Relaxed structures: GeSnO4

One point defect at a time was put into GeSnO4: O vacancy (next to 3 Ge); Sn-on-Ge antisite. The perfect cell has 24 atoms. Its lattice was held, and the atoms relaxed.

A neutral O vacancy (next to 3 Ge) in GeSnO4 (Pmn21), 24-atom cell, relaxed in PBEsol (VASP):
23
Lattice="-3.066 0 -4.5757 3.066 0 -4.5757 0 -9.2308 0" pbc="T T T"
O -0.093 -0.229 -7.862
O -0.001 -4.938 -7.77
Sn 1.533 -5.82 -6.803
Ge 1.533 -0.956 -6.738
O 0.008 -6.901 -5.961
O -0.073 -1.901 -6.021
O -1.533 -8.989 -5.477
O -1.533 -4.378 -5.437
O 1.533 -4.305 -5.44
Ge -2.999 -8.147 -4.55
Ge -0.067 -8.147 -4.55
Sn -3.041 -3.326 -4.538
Sn -0.025 -3.326 -4.538
O 1.533 -7.322 -3.89
O -1.533 -7.297 -3.74
O 1.533 -2.44 -3.604
O -1.533 -2.422 -3.504
O 0.093 -0.229 -3.287
O 0.001 -4.938 -3.194
Sn 1.533 -5.882 -2.291
Ge 1.533 -1.064 -2.314
O -0.008 -6.901 -1.385
O 0.073 -1.901 -1.446
